Crystal record: SnGe3HfSiAs8 (Pm)

This crystal was modelled from SnGe3Si2N8 (Pm; itself made from Si3N4 by substitution) by replacing 50% of the Si by Hf in an ordered pattern, then replacing N by As.

We optimised the atoms and lattice with plane-wave PBE in VASP, keeping the symmetry. For comparison we relaxed it with the machine-learned potential PET-OMAD-S.

Computing times, on virtual CPUs of a shared server
Method | k-points | One run
PBE (VASP) | 4×9×4 | 2.7 min on 12 CPUs
LAK (VASP) | 4×9×4 | 3.6 min on 16 CPUs
PET-OMAD-S | n/a | 1 s on 1 CPU
One run is the wall time to compute the 14-atom cell from scratch, at fixed geometry with those k-points, plus any analysis of its bands, orbitals and charges, which differs between methods.

An atom moved by 0.9 Å as the cell relaxed, so its bonds may not be those that it was built with. A machine-learned potential finds that this structure, once disturbed, distorts and gains at least 95 meV per atom. The density of states is a broadened average over interpolated bands, and can be 20% or more from the value at the Fermi level itself.

Property | Method and value
Formation energy (eV/atom) | PBE gives 0.085, PET-OMAD-S gives 0.116
Volume per atom (Å³) | PBE gives 27.11, PET-OMAD-S gives 25.39
Density of states within 0.4 eV of E_F (states/eV per atom) | PBE gives 0.33

It has no band gap in PBE, and the states at the Fermi level are mainly As p.

At 0 K, PET-OMAD-S finds it unstable, with imaginary vibration at the zone centre (down to 55i cm⁻¹). In PBE it is unstable against its elements.

data_SnGe3HfSiAs8
_symmetry_space_group_name_H-M 'Pm'
_symmetry_Int_Tables_number 6
_cell_length_a 9.858
_cell_length_b 3.839
_cell_length_c 10.679
_cell_angle_alpha 90
_cell_angle_beta 110.09
_cell_angle_gamma 90
loop_
_atom_site_label
_atom_site_fract_x
_atom_site_fract_y
_atom_site_fract_z
As1 0.3298 0 0.7171
As2 0.6892 0.5 0.3334
As3 0.9826 0 0.6495
As4 0.4099 0.5 0.0248
As5 0.5781 0.5 0.6144
As6 0.3095 0 0.3293
As7 0.0068 0.5 0.3083
As8 0.7898 0 0.9578
Hf1 0.1302 0 0.4661
Si1 0.5835 0 0.756
Ge1 0.2419 0 0.9128
Ge2 0.4221 0.5 0.2605
Ge3 0.8182 0.5 0.5829
Sn1 0.7085 0.5 0.0871